Relaxed structures: TiMoS2Te2

In TiMoS2Te2, one Ti atom in 4 was replaced by Sc, In or Bi. All runs used one cell of 24 atoms, in which the atoms and the lattice relaxed.

TiMoS2Te2 (P3m1), relaxed in rev-vdW-DF2 (VASP):
{"group": "P3m1", "cell": {"a": 3.43, "c": 13.046}, "sites": [["Mo", "1a", 0, 0, 0.7219], ["S", "1a", 0, 0, 0.3854], ["S", "1b", "1/3", "2/3", 0.6113], ["Te", "1a", 0, 0, 0.1316], ["Te", "1b", "1/3", "2/3", 0.8666], ["Ti", "1b", "1/3", "2/3", 0.2832]]}

Sc substituting for Ti in TiMoS2Te2 (P3m1), 1 in 4, relaxed in rev-vdW-DF2 (VASP):
{"group": "P3m1", "cell": {"a": 6.878, "c": 13.133}, "sites": [["Mo", "1b", "1/3", "2/3", 0.2781], ["Mo", "3d", 0.3335, 0.1667, 0.2786], ["S", "1a", 0, 0, 0.3883], ["S", "1b", "1/3", "2/3", 0.6172], ["S", "3d", 0.0009, 0.5004, 0.388], ["S", "3d", 0.3514, 0.1757, 0.6108], ["Sc", "1a", 0, 0, 0.7075], ["Te", "1a", 0, 0, 0.1354], ["Te", "1b", "1/3", "2/3", 0.8668], ["Te", "3d", 0.338, 0.169, 0.8725], ["Te", "3d", 0.5, 0.0001, 0.135], ["Ti", "3d", 0.501, 0.002, 0.7172]]}

In substituting for Ti in TiMoS2Te2 (P3m1), 1 in 4, relaxed in rev-vdW-DF2 (VASP):
{"group": "P3m1", "cell": {"a": 6.88, "c": 13.233}, "sites": [["In", "1a", 0, 0, 0.7131], ["Mo", "1b", "1/3", "2/3", 0.2781], ["Mo", "3d", 0.3333, 0.1666, 0.2783], ["S", "1a", 0, 0, 0.3876], ["S", "1b", "1/3", "2/3", 0.616], ["S", "3d", 0.0004, 0.5002, 0.3872], ["S", "3d", 0.3554, 0.1777, 0.6084], ["Te", "1a", 0, 0, 0.1362], ["Te", "1b", "1/3", "2/3", 0.8638], ["Te", "3d", 0.0003, 0.5002, 0.1362], ["Te", "3d", 0.3534, 0.1767, 0.8759], ["Ti", "3d", 0.5014, 0.0027, 0.7159]]}

Bi substituting for Ti in TiMoS2Te2 (P3m1), 1 in 4, relaxed in rev-vdW-DF2 (VASP):
{"group": "P3m1", "cell": {"a": 6.928, "c": 13.289}, "sites": [["Bi", "1a", 0, 0, 0.7064], ["Mo", "1b", "1/3", "2/3", 0.2773], ["Mo", "3d", 0.3333, 0.1666, 0.278], ["S", "1a", 0, 0, 0.3866], ["S", "1b", "1/3", "2/3", 0.6186], ["S", "3d", 0.0011, 0.5005, 0.3857], ["S", "3d", 0.3792, 0.1896, 0.6061], ["Te", "1a", 0, 0, 0.1373], ["Te", "1b", "1/3", "2/3", 0.867], ["Te", "3d", 0.3581, 0.1791, 0.877], ["Te", "3d", 0.5, 0.0001, 0.1371], ["Ti", "3d", 0.5004, 0.0009, 0.7183]]}
